Relaxed structures: AlB5P6

A uniaxial stress strained AlB5P6 along [100]. Positive strain is tensile. Indices refer to the conventional cell of the ordered crystal (Cm). The atoms and the rest of the lattice relaxed, so that the only stress is the imposed one.

AlB5P6 (Cm), -1.6% uniaxial strain along [100], relaxed in PBE (VASP):
{"group": "Cm", "cell": {"a": 5.685, "b": 10.054, "c": 5.76, "beta": 108.96}, "sites": [["Al", "2a", 0.0047, 0, 0.9986], ["B", "2a", 0.4972, 0, 0.502], ["B", "4b", 0.0005, 0.1723, 0.5015], ["B", "4b", 0.0011, 0.3355, 0.9984], ["P", "2a", 0.0877, 0.5, 0.8646], ["P", "2a", 0.1319, 0, 0.4124], ["P", "4b", 0.1228, 0.3347, 0.3711], ["P", "4b", 0.1398, 0.1888, 0.8652]]}

AlB5P6 (Cm), -0.8% uniaxial strain along [100], relaxed in PBE (VASP):
{"group": "Cm", "cell": {"a": 5.731, "b": 10.035, "c": 5.765, "beta": 109.21}, "sites": [["Al", "2a", 0.0034, 0, 0.9979], ["B", "2a", 0.4968, 0, 0.5018], ["B", "4b", 0.0006, 0.1723, 0.5014], ["B", "4b", 0.0008, 0.3353, 0.9983], ["P", "2a", 0.0878, 0.5, 0.865], ["P", "2a", 0.1323, 0, 0.4123], ["P", "4b", 0.1231, 0.3346, 0.3712], ["P", "4b", 0.1404, 0.1887, 0.8655]]}

AlB5P6 (Cm), +0.8% uniaxial strain along [100], relaxed in PBE (VASP):
{"group": "Cm", "cell": {"a": 5.823, "b": 10.002, "c": 5.772, "beta": 109.69}, "sites": [["Al", "2a", 0.4991, 0.5, 0.0034], ["B", "2a", 0.004, 0.5, 0.4985], ["B", "4b", 0.4991, 0.3278, 0.4986], ["B", "4b", 0.4997, 0.1652, 0.002], ["P", "2a", 0.3671, 0.5, 0.5879], ["P", "2a", 0.412, 0, 0.1343], ["P", "4b", 0.3584, 0.3117, 0.1339], ["P", "4b", 0.3766, 0.1655, 0.6285]]}

AlB5P6 (Cm), +1.6% uniaxial strain along [100], relaxed in PBE (VASP):
{"group": "Cm", "cell": {"a": 5.87, "b": 9.986, "c": 5.775, "beta": 109.92}, "sites": [["Al", "2a", 0.0003, 0, 0.0041], ["B", "2a", 0.0044, 0.5, 0.4986], ["B", "4b", 0.4989, 0.3279, 0.4986], ["B", "4b", 0.5, 0.1654, 0.0021], ["P", "2a", 0.3668, 0.5, 0.588], ["P", "2a", 0.4119, 0, 0.134], ["P", "4b", 0.3579, 0.3118, 0.1336], ["P", "4b", 0.3765, 0.1655, 0.6284]]}

AlB5P6 (Cm), +1.6% uniaxial strain along [100], other dimensions held, relaxed in PBE (VASP):
{"group": "Cm", "cell": {"a": 5.87, "b": 10.018, "c": 5.779, "beta": 109.74}, "sites": [["Al", "2a", 0.4998, 0.5, 0.996], ["B", "2a", 0.4956, 0, 0.5015], ["B", "4b", 0.0012, 0.1721, 0.5015], ["B", "4b", 0.5, 0.1653, 0.9978], ["P", "2a", 0.0881, 0.5, 0.8659], ["P", "2a", 0.1333, 0, 0.412], ["P", "4b", 0.1235, 0.3345, 0.3716], ["P", "4b", 0.1419, 0.1881, 0.8664]]}
